Crystal record: Sr3CaHf4Sb8 (R-3m)

Sr3CaHf4Sb8 was built from CaTiSb2 (R-3m) by replacing Ti by Hf, then replacing 75% of the Ca by Sr in an ordered pattern.

Method
We optimised the atoms and lattice with plane-wave r2SCAN in VASP, keeping the symmetry. For comparison we relaxed it with PBEsol (VASP) and the machine-learned potential PET-OMat-S.

Computing times, on virtual CPUs of a shared Intel Xeon server
Method | k-points | One run
r2SCAN (VASP) | 5×5×5 | not given
r2SCAN (GPAW) | 5×5×5 | 48 min on 8 CPUs
PBEsol (VASP) | 5×5×5 | not given
SCAN+rVV10 (VASP) | 5×5×5 | not given
PET-OMat-S | n/a | under 1 s on 1 CPU
One run is the wall time to compute the 16-atom cell from scratch, at fixed geometry with those k-points, plus any analysis of its bands, orbitals and charges, which differs between methods.

The density of states is a broadened average over interpolated bands, and can be 20% or more from the value at the Fermi level itself. The k-mesh alone can make changes of about 3% in the density of states, so its trend here is hardly resolved.

Structure
The crystal is trigonal, R-3m (No. 166, hexagonal axes), with a = 8.535 Å, c = 22.510 Å. Its sites are Sr 9d (0, 1/2, 1/2); Ca 3b (0, 0, 1/2); Hf 9e (0, 1/2, 0), 3a (0, 0, 0); Sb 18h (0.1685, 0.3370, 0.0716), 6c (0, 0, 0.2626).

Properties
Method | Formation energy (eV/atom) | Volume per atom (Å³) | Bulk modulus (GPa) | Density of states within 0.4 eV of E_F (states/eV per atom)
r2SCAN | −0.909 | 29.59 | n/a | 0.19
PBEsol | −0.747 | 28.41 | n/a | 0.26
PET-OMat-S | −0.713 | 29.73 | 52 | n/a

It has no band gap in r2SCAN, and the states at the Fermi level are mainly Hf d and Sb p.

Stability
At 0 K, PET-OMat-S finds no imaginary vibration at the zone centre. Its r2SCAN energy of mixing from CaHfSb2 and SrHfSb2 in the R-3m structure is +4 meV/atom.